Relaxed structures: NiMn

In NiMn, one Ni atom in 16 was replaced by In, Pb or Bi. All runs used one cell of 32 atoms, in which the atoms and the lattice relaxed.

In substituting for Ni in NiMn (Pm-3m), 1 in 16, spin-polarized, relaxed in r2SCAN:
{"group": "Fm-3m", "cell": {"a": 11.796}, "sites": [["In", "4b", 0, 0, 0.5], ["Mn", "32f", 0.1241, 0.1241, 0.1241], ["Mn", "32f", 0.13, 0.13, 0.37], ["Ni", "4a", 0, 0, 0], ["Ni", "8c", 0.25, 0.25, 0.25], ["Ni", "24d", 0, 0.25, 0.25], ["Ni", "24e", 0, 0, 0.2496]]}

In substituting for Ni in NiMn (Pm-3m), 1 in 16, spin-polarized, relaxed in PBEsol:
{"group": "Fm-3m", "cell": {"a": 11.566}, "sites": [["In", "4b", 0, 0, 0.5], ["Mn", "32f", 0.1243, 0.1243, 0.1243], ["Mn", "32f", 0.1301, 0.1301, 0.3699], ["Ni", "4a", 0, 0, 0], ["Ni", "8c", 0.25, 0.25, 0.25], ["Ni", "24d", 0, 0.25, 0.25], ["Ni", "24e", 0, 0, 0.2496]]}

Pb substituting for Ni in NiMn (Pm-3m), 1 in 16, spin-polarized, relaxed in r2SCAN:
{"group": "Fm-3m", "cell": {"a": 11.833}, "sites": [["Mn", "32f", 0.1238, 0.1238, 0.1238], ["Mn", "32f", 0.1314, 0.1314, 0.3686], ["Ni", "4a", 0, 0, 0], ["Ni", "8c", 0.25, 0.25, 0.25], ["Ni", "24d", 0, 0.25, 0.25], ["Ni", "24e", 0, 0, 0.2478], ["Pb", "4b", 0, 0, 0.5]]}

Pb substituting for Ni in NiMn (Pm-3m), 1 in 16, spin-polarized, relaxed in PBEsol:
{"group": "Fm-3m", "cell": {"a": 11.595}, "sites": [["Mn", "32f", 0.1241, 0.1241, 0.1241], ["Mn", "32f", 0.1313, 0.1313, 0.3687], ["Ni", "4a", 0, 0, 0], ["Ni", "8c", 0.25, 0.25, 0.25], ["Ni", "24d", 0, 0.25, 0.25], ["Ni", "24e", 0, 0, 0.2474], ["Pb", "4b", 0, 0, 0.5]]}

Bi substituting for Ni in NiMn (Pm-3m), 1 in 16, spin-polarized, relaxed in r2SCAN:
{"group": "Fm-3m", "cell": {"a": 11.844}, "sites": [["Bi", "4b", 0, 0, 0.5], ["Mn", "32f", 0.1237, 0.1237, 0.1237], ["Mn", "32f", 0.1321, 0.1321, 0.3679], ["Ni", "4a", 0, 0, 0], ["Ni", "8c", 0.25, 0.25, 0.25], ["Ni", "24d", 0, 0.25, 0.25], ["Ni", "24e", 0, 0, 0.2474]]}

Bi substituting for Ni in NiMn (Pm-3m), 1 in 16, spin-polarized, relaxed in PBEsol:
{"group": "Fm-3m", "cell": {"a": 11.604}, "sites": [["Bi", "4b", 0, 0, 0.5], ["Mn", "32f", 0.1241, 0.1241, 0.1241], ["Mn", "32f", 0.1318, 0.1318, 0.3682], ["Ni", "4a", 0, 0, 0], ["Ni", "8c", 0.25, 0.25, 0.25], ["Ni", "24d", 0, 0.25, 0.25], ["Ni", "24e", 0, 0, 0.2467]]}
